Computed properties of TaPdNi2Ge2 (P4mm)

This crystal was derived from MoPdNi2Ge2 (P4mm; itself made from PdNiGe by substitution) by replacing Mo by Ta.

r2SCAN: meta-GGA DFT (our DFT code), gave the structure
PBEsol: plane-wave DFT (our DFT code), relaxed for itself
PBEsol+SOC: plane-wave DFT (VASP), at the r2SCAN geometry
SevenNet-0: machine-learned potential, relaxed for itself

Computing times, on virtual CPUs of a shared Intel Xeon server
Method | k-points | One run
r2SCAN (our DFT code) | 11×11×6 | 2.5 min on 2 CPUs
PBEsol (our DFT code) | 11×11×6 | 3.1 min on 1 CPU
PBEsol+SOC (VASP) | 11×11×6 | not given
rMS-RPBEl (VASP) | 11×11×6 | not given
SCAN (VASP) | 11×11×6 | not given
SevenNet-0 | n/a | under 1 s on 1 CPU
One run is the wall time to compute the 6-atom cell from scratch, at fixed geometry with those k-points, plus any analysis of its bands, orbitals and charges, which differs between methods.

r2SCAN tends to overstate a metal's moments. The density of states is a broadened average over interpolated bands, and can be 20% or more from the value at the Fermi level itself. The spins were started parallel, and another order may lie lower.

Property | Method and value
Formation energy (eV/atom) | r2SCAN gives −0.307, PBEsol gives −0.365, SevenNet-0 gives −0.423
Spin moment per atom (μB) | r2SCAN gives 0.11, PBEsol gives 0.04, PBEsol+SOC gives 0.04
Volume per atom (Å³) | r2SCAN gives 13.97, PBEsol gives 13.76, SevenNet-0 gives 14.25
Bulk modulus (GPa) | PBEsol gives 193, SevenNet-0 gives 185
Density of states at E_F (states/eV per atom) | r2SCAN gives 0.51, PBEsol gives 0.78, PBEsol+SOC gives 0.79
Shear modulus (GPa) | PBEsol gives 58, SevenNet-0 gives 14
Debye temperature from elasticity (K) | PBEsol gives 320, SevenNet-0 gives 162

It has no band gap in r2SCAN, and the states at the Fermi level are mainly Ni d and Ta d.

At 0 K, r2SCAN finds no imaginary vibration at the zone centre.

{"space_group": "P4mm (No. 99)", "abc_angstrom": [3.652, 3.652, 6.284], "angles": [90, 90, 90], "sites": [["Ni", "2c", 0, 0.5, 0.9972], ["Ge", "1b", 0.5, 0.5, 0.2455], ["Ge", "1a", 0, 0, 0.751], ["Ta", "1b", 0.5, 0.5, 0.6573], ["Pd", "1a", 0, 0, 0.3517]]}